Crystal record: WCo2Al (Fm-3m)

This crystal was modelled from WRu2Al (Fm-3m; itself made from NbRu2Al by substitution) by replacing Ru by Co.

We optimised the atoms and lattice with plane-wave PBEsol in GPAW, keeping the symmetry. For comparison we relaxed it with the machine-learned potential MACE-MPA-0 and PBE (VASP).

Computing times, on virtual CPUs of a shared server
Method | k-points | One run
PBEsol (GPAW) | 11×11×11 | 81 s on 2 CPUs
PBE (VASP) | 11×11×11 | not given
MACE-MPA-0 | n/a | under 1 s on 1 CPU
One run is the wall time to compute the 4-atom cell from scratch, at fixed geometry with those k-points, plus any analysis of its bands, orbitals and charges, which differs between methods.

A machine-learned potential finds that this structure, once disturbed, distorts and gains at least 7 meV per atom. The density of states is a broadened average over interpolated bands, and can be 20% or more from the value at the Fermi level itself. The Fermi velocity is from interpolated bands, which at times puts it 10 to 20% too low. The spins were started parallel, and another order may lie lower.

The crystal is cubic (Fm-3m). Its primitive cell in POSCAR format:
WCo2Al
1.0
0 2.9129 2.9129
2.9129 0 2.9129
2.9129 2.9129 0
Al Co W
1 2 1
Direct
0 0 0
0.25 0.25 0.25
0.75 0.75 0.75
0.5 0.5 0.5

At 0 K, MACE-MPA-0 finds almost no stiffness against one strain.

Property | PBEsol | MACE-MPA-0 | PBE
Formation energy (eV/atom) | −0.183 | −0.201 | −0.179
Spin moment per atom (μB) | 0.46 | n/a | 0.52
Volume per atom (Å³) | 12.36 | 12.53 | 12.65
Density of states at E_F (states/eV per atom) | 1.05 | n/a | 1.04
Mean Fermi velocity (10⁵ m/s) | 2.1 | n/a | 2.2

It has no band gap in PBEsol, and the states at the Fermi level are mainly Co d and W d.